Magnetic moments of GdOsGa3 (Pm-3m)

The starting structure is Materials Project mp-1212456.

VASP relaxed the atoms and the lattice in PBE+U, with PBE PAW potentials (Ga_d, Gd, Os), a 520 eV cutoff, Gaussian smearing of 0.1 eV, U = 6 eV on Gd f and 4×4×4 k-points along the computed cell's own vectors. The spins are collinear and spin–orbit coupling is left out, so no moment has an orbital part. An atom's moment is the part within a sphere round it, so the atoms' moments needn't add up to the cell's. In a test, a search of spin orders like the one below ended with antiparallel spins for three in four known antiferromagnets, and with parallel ones for seven in eight ferromagnets.

Computing times, on virtual CPUs of a shared server
Method | k-points | Work | Runs | Total CPU time
PBE+U (VASP) | 4×4×4 | 1 cell of 15 atoms, relaxed | 4 | 5.3 h
A total includes any relaxation, mostly from another method's geometry, and further runs for band edges, spin states, other properties or references, whose cells and meshes can differ.

The PBE+U formation energy is against the pure elements, each relaxed by the same method, and has no fitted corrections. In a test on known compounds, such values lay typically 0.05 eV per atom from measured enthalpies, and over 0.18 in one case of ten. It doesn't show whether the crystal is stable against other compounds.

The crystal is cubic (Pm-3m). Its 15-atom cell in JSON:
{"lattice_angstrom": [[6.4756, 0.0, 0.0], [0.0, 6.4756, 0.0], [0.0, 0.0, 6.4756]], "species": ["Ga", "Ga", "Ga", "Ga", "Ga", "Ga", "Ga", "Ga", "Ga", "Gd", "Gd", "Gd", "Os", "Os", "Os"], "fractional": [[0.7906, 0.7906, 0.7906], [0.2094, 0.2094, 0.2094], [0.2094, 0.2094, 0.7906], [0.2094, 0.7906, 0.2094], [0.7906, 0.7906, 0.2094], [0.7906, 0.2094, 0.7906], [0.7906, 0.2094, 0.2094], [0.2094, 0.7906, 0.7906], [0.5, 0.5, 0.5], [0.0, 0.5, 0.5], [0.5, 0.0, 0.5], [0.5, 0.5, 0.0], [0.5, 0.0, 0.0], [0.0, 0.5, 0.0], [0.0, 0.0, 0.5]]}

Spin moments in μB, in the same order of atoms:
PBE+U: 0.00 0.00 0.00 0.00 0.00 0.00 0.00 0.00 −0.01 6.90 6.90 −6.91 −0.04 −0.04 −0.02

Net spin moment of the 15-atom cell: PBE+U gives 6.99 μB
Formation energy: PBE+U gives −0.451 eV/atom
Volume: PBE+U gives 18.10 Å³ per atom

In PBE+U the state given has antiparallel spins that don't cancel, and no gap or one of under 0.1 eV. Its spins started with sizes of 7 μB on Gd. The crystal was first relaxed from a start with parallel spins, and one other pattern of signs was then tried at that geometry. That lay 6 meV per atom of Gd below the first state, so it was relaxed in its turn and is the one given. The first had parallel spins, with a net moment of 20.96 μB for this cell. So small a difference leaves the true order open. The relaxation kept the symmetry of the atoms and their starting spins. Any distortions of under 0.02 Å were then averaged out.